Relaxed structures: YIn2GaN4

Films of YIn2GaN4 with (010) faces were cut to different thicknesses. Each has the bulk's composition, and bare surfaces. Indices refer to the conventional cell of the ordered crystal (Cm). The in-plane lattice was held at the bulk's, and all atoms relaxed.

YIn2GaN4 (Cm), relaxed in r2SCAN:
{"group": "Cm", "cell": {"a": 12.773, "b": 3.539, "c": 6.08, "beta": 118.28}, "sites": [["Ga", "2a", 0.2515, 0.5, 0.4083], ["In", "2a", 0.006, 0, 0.3406], ["In", "2a", 0.2519, 0, 0.9291], ["N", "2a", 0.1915, 0.5, 0.0443], ["N", "2a", 0.2031, 0, 0.52], ["N", "2a", 0.4239, 0.5, 0.5778], ["N", "2a", 0.4417, 0, 0.1207], ["Y", "2a", 0.4903, 0, 0.8191]]}

YIn2GaN4 (Cm), relaxed in r2SCAN+D3(BJ):
{"group": "Cm", "cell": {"a": 12.729, "b": 3.528, "c": 6.061, "beta": 118.28}, "sites": [["Ga", "2a", 0.2514, 0.5, 0.4083], ["In", "2a", 0.0062, 0, 0.3408], ["In", "2a", 0.2518, 0, 0.929], ["N", "2a", 0.1915, 0.5, 0.0444], ["N", "2a", 0.2033, 0, 0.5203], ["N", "2a", 0.4239, 0.5, 0.5774], ["N", "2a", 0.4417, 0, 0.1209], ["Y", "2a", 0.4902, 0, 0.8189]]}

The (010) surface of YIn2GaN4 (Cm), 3.6 Å film, relaxed in r2SCAN:
16
Lattice="11.2481 0.0015 0 -0.0157 6.0798 0 0 0 14.7838" pbc="T T F"
Y 0.305 0.881 5.851
N 10.487 5.113 5.935
N 7.46 0.976 6.441
In 8.544 5.324 6.613
N 2.174 0.804 6.924
N 10.332 2.037 7.138
Ga 8.524 2.306 7.168
In 5.667 0.806 7.407
In 0.035 3.845 7.376
N 4.7 5.076 7.646
Ga 2.893 5.345 7.615
N 7.79 3.844 7.86
In 2.928 2.283 8.17
N 1.828 4.015 8.343
N 4.871 2.072 8.849
Y 5.921 3.921 8.933

The (010) surface of YIn2GaN4 (Cm), 3.6 Å film, relaxed in PBE:
16
Lattice="11.3693 -0.0001 0 -0.0168 6.125 0 0 0 14.7838" pbc="T T F"
Y 0.29 0.891 5.859
N 10.587 5.164 5.941
N 7.555 0.978 6.43
In 8.628 5.346 6.631
N 2.177 0.793 6.907
N 10.455 2.064 7.153
Ga 8.628 2.316 7.182
In 5.747 0.823 7.412
In 0.054 3.886 7.372
N 4.762 5.126 7.631
Ga 2.935 5.379 7.602
N 7.853 3.855 7.877
In 2.952 2.283 8.153
N 1.862 4.04 8.354
N 4.911 2.102 8.843
Y 5.967 3.953 8.925

The (010) surface of YIn2GaN4 (Cm), 3.6 Å film, relaxed in r2SCAN+D3(BJ):
16
Lattice="11.2105 0.0001 0 -0.0164 6.061 0 0 0 14.7838" pbc="T T F"
Y 0.306 0.881 5.85
N 10.463 5.084 5.93
N 7.428 0.981 6.412
In 8.518 5.314 6.597
N 2.175 0.812 6.923
N 10.295 2.014 7.157
Ga 8.49 2.299 7.165
In 5.639 0.799 7.386
In 0.025 3.829 7.398
N 4.681 5.044 7.627
Ga 2.876 5.33 7.619
N 7.772 3.842 7.861
In 2.921 2.283 8.186
N 1.815 4.011 8.372
N 4.866 2.053 8.853
Y 5.903 3.912 8.933

The (010) surface of YIn2GaN4 (Cm), 5.4 Å film, relaxed in r2SCAN:
24
Lattice="11.2481 0.0015 0 -0.0157 6.0798 0 0 0 16.5677" pbc="T T F"
Y 11.113 1.046 6.354
N 10.601 4.997 6.472
N 4.715 5.143 6.486
In 5.78 0.844 6.645
N 1.98 0.909 6.606
N 7.875 1.013 6.644
In 8.568 5.089 6.737
Ga 2.914 5.428 6.836
N 4.883 1.919 8.284
In 2.715 2.043 8.284
Ga 8.487 1.982 8.284
N 10.459 2.007 8.284
N 7.752 3.81 8.284
Y 5.47 4.018 8.284
In 0.054 4.065 8.284
N 2.273 4.196 8.284
Ga 2.914 5.428 9.732
In 8.568 5.089 9.831
In 5.78 0.844 9.922
N 7.875 1.013 9.923
N 1.98 0.909 9.962
N 10.601 4.997 10.095
N 4.715 5.143 10.082
Y 11.113 1.046 10.214

The (010) surface of YIn2GaN4 (Cm), 5.4 Å film, relaxed in PBE:
24
Lattice="11.3693 -0.0001 0 -0.0168 6.125 0 0 0 16.5677" pbc="T T F"
Y 11.248 1.045 6.355
N 10.714 5.044 6.455
N 4.767 5.165 6.479
In 5.837 0.842 6.637
N 1.999 0.91 6.588
N 7.949 1.031 6.612
In 8.664 5.143 6.725
Ga 2.949 5.462 6.826
N 4.935 1.951 8.284
Ga 8.572 1.995 8.284
N 10.571 2.009 8.284
In 2.748 2.053 8.284
N 7.834 3.844 8.284
Y 5.546 4.049 8.284
In 0.043 4.098 8.284
N 2.278 4.216 8.284
Ga 2.949 5.462 9.742
In 8.664 5.143 9.843
In 5.837 0.842 9.93
N 1.999 0.91 9.979
N 7.949 1.031 9.956
N 10.714 5.044 10.113
N 4.767 5.165 10.088
Y 11.248 1.045 10.212

The (010) surface of YIn2GaN4 (Cm), 5.4 Å film, relaxed in r2SCAN+D3(BJ):
24
Lattice="11.2105 0.0001 0 -0.0164 6.061 0 0 0 16.5677" pbc="T T F"
Y 11.067 1.046 6.348
N 10.569 4.973 6.467
N 4.701 5.124 6.477
In 5.762 0.845 6.64
N 1.971 0.912 6.601
N 7.857 1.011 6.64
In 8.537 5.065 6.733
Ga 2.902 5.412 6.831
N 4.867 1.908 8.284
In 2.701 2.036 8.284
Ga 8.46 1.973 8.284
N 10.428 1.998 8.284
N 7.723 3.795 8.284
Y 5.445 4.007 8.284
In 0.055 4.055 8.284
N 2.269 4.187 8.284
Ga 2.902 5.412 9.737
In 8.537 5.065 9.835
In 5.762 0.845 9.927
N 7.857 1.011 9.927
N 1.971 0.912 9.967
N 10.569 4.973 10.101
N 4.701 5.124 10.09
Y 11.067 1.046 10.219

The (010) surface of YIn2GaN4 (Cm), 7.1 Å film, relaxed in r2SCAN:
32
Lattice="11.2481 0.0015 0 -0.0157 6.0798 0 0 0 18.3515" pbc="T T F"
Y 11.135 1.065 6.26
N 10.601 5.05 6.425
N 4.704 5.135 6.567
N 1.956 0.834 6.723
In 5.765 0.833 6.738
N 7.841 1.051 6.682
In 8.582 5.16 6.812
Ga 2.92 5.369 6.995
N 10.437 2.043 8.139
Ga 8.478 2.065 8.226
In 0.047 4.05 8.168
N 4.913 1.921 8.35
In 2.777 2.012 8.261
N 7.774 3.889 8.275
Y 5.517 4.029 8.332
N 2.26 4.145 8.373
Y 11.148 0.99 10.02
N 7.892 1.106 9.978
N 10.529 4.962 10.002
N 2.158 0.848 10.076
Ga 2.846 5.104 10.126
In 8.394 5.052 10.09
In 5.679 1.011 10.184
N 4.805 5.082 10.213
Ga 8.552 2.33 11.357
In 2.966 2.119 11.539
In 0.133 3.872 11.614
N 7.572 3.875 11.628
N 2.209 4.09 11.67
N 10.336 2.096 11.784
N 4.985 2.01 11.926
Y 5.503 4.104 12.091

The (010) surface of YIn2GaN4 (Cm), 7.1 Å film, relaxed in PBE:
32
Lattice="11.3693 -0.0001 0 -0.0168 6.125 0 0 0 18.3515" pbc="T T F"
Y 11.273 1.063 6.253
N 10.713 5.096 6.404
N 7.916 1.067 6.635
N 4.758 5.159 6.565
N 1.978 0.838 6.705
In 5.825 0.832 6.725
In 8.676 5.211 6.791
Ga 2.956 5.405 6.987
N 10.549 2.043 8.126
Ga 8.566 2.077 8.206
In 0.036 4.079 8.159
In 2.812 2.027 8.256
N 4.966 1.951 8.34
N 7.852 3.92 8.257
Y 5.589 4.059 8.334
N 2.266 4.171 8.37
Y 11.282 0.997 10.018
N 7.959 1.108 9.981
N 10.642 5.014 10.011
N 2.176 0.857 10.094
Ga 2.873 5.139 10.145
In 8.488 5.09 10.096
In 5.729 1.017 10.193
N 4.856 5.106 10.225
Ga 8.649 2.342 11.365
In 2.999 2.149 11.561
In 0.132 3.894 11.627
N 7.654 3.9 11.647
N 2.223 4.13 11.716
N 10.451 2.096 11.787
N 5.037 2.034 11.948
Y 5.58 4.126 12.099

The (010) surface of YIn2GaN4 (Cm), 7.1 Å film, relaxed in r2SCAN+D3(BJ):
32
Lattice="11.2105 0.0001 0 -0.0164 6.061 0 0 0 18.3515" pbc="T T F"
Y 11.088 1.066 6.26
N 10.568 5.026 6.422
N 4.691 5.115 6.552
N 1.947 0.836 6.713
In 5.748 0.833 6.729
N 7.824 1.051 6.68
In 8.551 5.137 6.813
Ga 2.909 5.353 6.984
N 10.405 2.034 8.144
Ga 8.45 2.056 8.232
In 0.048 4.04 8.171
N 4.897 1.91 8.347
In 2.764 2.003 8.259
N 7.744 3.876 8.281
Y 5.491 4.017 8.326
N 2.257 4.135 8.371
Y 11.105 0.987 10.026
N 7.87 1.104 9.981
N 10.495 4.94 10.004
N 2.147 0.846 10.07
In 8.361 5.034 10.092
Ga 2.836 5.087 10.119
In 5.662 1.01 10.181
N 4.791 5.065 10.207
Ga 8.522 2.322 11.367
In 2.954 2.106 11.539
In 0.134 3.864 11.622
N 7.544 3.867 11.639
N 2.21 4.082 11.672
N 10.304 2.085 11.8
N 4.971 1.996 11.93
Y 5.474 4.096 12.092

The (010) surface of YIn2GaN4 (Cm), 8.9 Å film, relaxed in r2SCAN:
40
Lattice="11.2481 0.0015 0 -0.0157 6.0798 0 0 0 20.1354" pbc="T T F"
Y 11.11 1.075 6.303
N 10.611 5.041 6.477
N 4.663 5.172 6.462
In 5.764 0.841 6.677
N 1.939 0.891 6.722
N 7.845 1.017 6.758
In 8.597 5.128 6.856
Ga 2.894 5.422 6.966
N 10.436 2.041 8.195
In 0.059 4.046 8.233
Y 5.497 4.044 8.198
N 4.92 1.941 8.291
In 2.774 2.037 8.302
Ga 8.481 2.015 8.338
N 7.758 3.844 8.325
N 2.274 4.185 8.378
N 2.181 0.921 10.068
In 5.685 0.992 10.068
Y 11.164 1.009 10.068
N 7.927 1.072 10.068
N 10.583 4.938 10.068
In 8.443 4.965 10.068
N 4.814 5.086 10.068
Ga 2.849 5.161 10.068
N 4.92 1.941 11.845
In 2.774 2.037 11.833
Ga 8.481 2.015 11.798
N 7.758 3.844 11.811
N 2.274 4.185 11.757
N 10.436 2.041 11.94
In 0.059 4.046 11.903
Y 5.497 4.044 11.937
Ga 2.894 5.422 13.17
In 8.597 5.128 13.279
N 1.939 0.891 13.413
N 7.845 1.017 13.378
In 5.764 0.841 13.459
N 10.611 5.041 13.659
N 4.663 5.172 13.673
Y 11.11 1.075 13.832

The (010) surface of YIn2GaN4 (Cm), 8.9 Å film, relaxed in PBE:
40
Lattice="11.3693 -0.0001 0 -0.0168 6.125 0 0 0 20.1354" pbc="T T F"
Y 11.245 1.073 6.291
N 10.721 5.086 6.447
N 4.722 5.197 6.447
In 5.825 0.843 6.657
N 1.962 0.892 6.689
N 7.925 1.036 6.708
In 8.69 5.181 6.83
Ga 2.932 5.457 6.942
N 10.552 2.041 8.183
In 0.05 4.077 8.217
Y 5.571 4.075 8.191
In 2.805 2.048 8.285
N 4.971 1.971 8.276
Ga 8.571 2.029 8.318
N 7.839 3.878 8.305
N 2.282 4.208 8.361
N 2.194 0.926 10.068
In 5.736 0.995 10.068
Y 11.294 1.015 10.068
N 7.997 1.082 10.068
In 8.536 5.006 10.068
N 10.695 4.987 10.068
N 4.864 5.11 10.068
Ga 2.874 5.192 10.068
In 2.805 2.048 11.85
Ga 8.571 2.029 11.817
N 7.839 3.878 11.83
N 2.282 4.208 11.775
N 4.971 1.971 11.859
In 0.05 4.077 11.919
Y 5.571 4.075 11.945
N 10.552 2.041 11.952
Ga 2.932 5.457 13.193
In 8.69 5.181 13.306
N 1.962 0.892 13.447
N 7.925 1.036 13.428
In 5.825 0.843 13.479
N 10.721 5.086 13.688
N 4.722 5.197 13.688
Y 11.245 1.073 13.844
